Relaxed structures: RuS2

Biaxial strain was applied to RuS2 in the (001) plane. Positive strain is tensile. The atoms and the rest of the lattice relaxed, so that the only stress is the imposed one.

RuS2 (Pa-3), -1.5% biaxial strain in the (001) plane, relaxed in r2SCAN (VASP):
{"group": "Pbca", "cell": {"a": 5.545, "b": 5.545, "c": 5.655}, "sites": [["Ru", "4a", 0, 0, 0], ["S", "8c", 0.1112, 0.6114, 0.8872]]}

RuS2 (Pa-3), -1.5% biaxial strain in the (001) plane, relaxed in PBEsol (Quantum ESPRESSO):
{"group": "Pbca", "cell": {"a": 5.495, "b": 5.495, "c": 5.607}, "sites": [["Ru", "4a", 0, 0, 0], ["S", "8c", 0.1128, 0.6131, 0.8851]]}

RuS2 (Pa-3), -0.75% biaxial strain in the (001) plane, relaxed in r2SCAN (VASP):
{"group": "Pbca", "cell": {"a": 5.587, "b": 5.587, "c": 5.642}, "sites": [["Ru", "4a", 0, 0, 0], ["S", "8c", 0.1115, 0.6117, 0.8877]]}

RuS2 (Pa-3), -0.75% biaxial strain in the (001) plane, relaxed in PBEsol (Quantum ESPRESSO):
{"group": "Pbca", "cell": {"a": 5.537, "b": 5.537, "c": 5.592}, "sites": [["Ru", "4a", 0, 0, 0], ["S", "8c", 0.1133, 0.6134, 0.8857]]}

RuS2 (Pa-3), +0.75% biaxial strain in the (001) plane, relaxed in r2SCAN (VASP):
{"group": "Pbca", "cell": {"a": 5.619, "b": 5.672, "c": 5.672}, "sites": [["Ru", "4a", 0, 0, 0], ["S", "8c", 0.1114, 0.612, 0.8881]]}

RuS2 (Pa-3), +0.75% biaxial strain in the (001) plane, relaxed in PBEsol (Quantum ESPRESSO):
{"group": "Pbca", "cell": {"a": 5.565, "b": 5.62, "c": 5.62}, "sites": [["Ru", "4a", 0, 0, 0], ["S", "8c", 0.1132, 0.6141, 0.886]]}

RuS2 (Pa-3), +1.5% biaxial strain in the (001) plane, relaxed in r2SCAN (VASP):
{"group": "Pbca", "cell": {"a": 5.608, "b": 5.714, "c": 5.714}, "sites": [["Ru", "4a", 0, 0, 0], ["S", "8c", 0.111, 0.6122, 0.888]]}

RuS2 (Pa-3), +1.5% biaxial strain in the (001) plane, relaxed in PBEsol (Quantum ESPRESSO):
{"group": "Pbca", "cell": {"a": 5.553, "b": 5.662, "c": 5.662}, "sites": [["Ru", "4a", 0, 0, 0], ["S", "8c", 0.1128, 0.6144, 0.8858]]}

RuS2 (Pa-3), +1.5% biaxial strain in the (001) plane, other dimensions held, relaxed in r2SCAN (VASP):
{"group": "Pbca", "cell": {"a": 5.63, "b": 5.714, "c": 5.714}, "sites": [["Ru", "4a", 0, 0, 0], ["S", "8c", 0.1112, 0.6121, 0.8881]]}

RuS2 (Pa-3), +1.5% biaxial strain in the (001) plane, other dimensions held, relaxed in PBEsol (Quantum ESPRESSO):
{"group": "Pbca", "cell": {"a": 5.578, "b": 5.662, "c": 5.662}, "sites": [["Ru", "4a", 0, 0, 0], ["S", "8c", 0.1131, 0.6143, 0.8859]]}
